Relaxed structures: Cu2ZnSnSe4

In Cu2ZnSnSe4, one Cu atom in 8 (site 1 of 2) was replaced by V or W. All runs used one cell of 32 atoms, in which the atoms and the lattice relaxed.

V substituting for Cu (site 1 of 2) in Cu2ZnSnSe4 (I-4), 1 in 8, spin-polarized, relaxed in r2SCAN (VASP):
{"group": "I-4", "cell": {"a": 8.135, "c": 22.808}, "sites": [["Cu", "2b", 0, 0, 0.5], ["Cu", "2c", 0, 0.5, 0.25], ["Cu", "2d", 0, 0.5, 0.75], ["Cu", "8g", 0.2461, 0.7475, 0.3743], ["Se", "8g", 0.0143, 0.7553, 0.4401], ["Se", "8g", 0.0147, 0.2541, 0.1904], ["Se", "8g", 0.0165, 0.7465, 0.9394], ["Se", "8g", 0.02, 0.2534, 0.6912], ["Sn", "8g", 0.2464, 0.2465, 0.3729], ["V", "2a", 0, 0, 0], ["Zn", "4e", 0, 0, 0.2493], ["Zn", "4f", 0, 0.5, 0.0036]]}

V substituting for Cu (site 1 of 2) in Cu2ZnSnSe4 (I-4), 1 in 8, spin-polarized, relaxed in PBEsol (VASP):
{"group": "I-4", "cell": {"a": 8.079, "c": 22.682}, "sites": [["Cu", "2b", 0, 0, 0.5], ["Cu", "2c", 0, 0.5, 0.25], ["Cu", "2d", 0, 0.5, 0.75], ["Cu", "8g", 0.2457, 0.2536, 0.1251], ["Se", "8g", 0.0158, 0.7568, 0.4403], ["Se", "8g", 0.0192, 0.2542, 0.1915], ["Se", "8g", 0.0203, 0.7507, 0.9411], ["Se", "8g", 0.0251, 0.2558, 0.691], ["Sn", "8g", 0.2478, 0.7522, 0.6278], ["V", "2a", 0, 0, 0], ["Zn", "4e", 0, 0, 0.2507], ["Zn", "4f", 0, 0.5, 0.0047]]}

W substituting for Cu (site 1 of 2) in Cu2ZnSnSe4 (I-4), 1 in 8, spin-polarized, relaxed in r2SCAN (VASP):
{"group": "I-4", "cell": {"a": 8.122, "c": 23.024}, "sites": [["Cu", "2b", 0, 0, 0.5], ["Cu", "2c", 0, 0.5, 0.25], ["Cu", "2d", 0, 0.5, 0.75], ["Cu", "8g", 0.2412, 0.7436, 0.3742], ["Se", "8g", 0.0094, 0.7571, 0.4392], ["Se", "8g", 0.0161, 0.2544, 0.1911], ["Se", "8g", 0.0248, 0.7538, 0.9423], ["Se", "8g", 0.0275, 0.2532, 0.6916], ["Sn", "8g", 0.2438, 0.748, 0.6292], ["W", "2a", 0, 0, 0], ["Zn", "4e", 0, 0, 0.2494], ["Zn", "4f", 0, 0.5, 0.0071]]}

W substituting for Cu (site 1 of 2) in Cu2ZnSnSe4 (I-4), 1 in 8, spin-polarized, relaxed in PBEsol (VASP):
{"group": "I-4", "cell": {"a": 8.078, "c": 22.867}, "sites": [["Cu", "2b", 0, 0, 0.5], ["Cu", "2c", 0, 0.5, 0.25], ["Cu", "2d", 0, 0.5, 0.75], ["Cu", "8g", 0.2396, 0.7427, 0.3743], ["Se", "8g", 0.0106, 0.7583, 0.4397], ["Se", "8g", 0.0185, 0.2551, 0.1917], ["Se", "8g", 0.0282, 0.7548, 0.9421], ["Se", "8g", 0.0311, 0.2547, 0.6919], ["Sn", "8g", 0.2439, 0.7474, 0.6295], ["W", "2a", 0, 0, 0], ["Zn", "4e", 0, 0, 0.25], ["Zn", "4f", 0, 0.5, 0.0072]]}
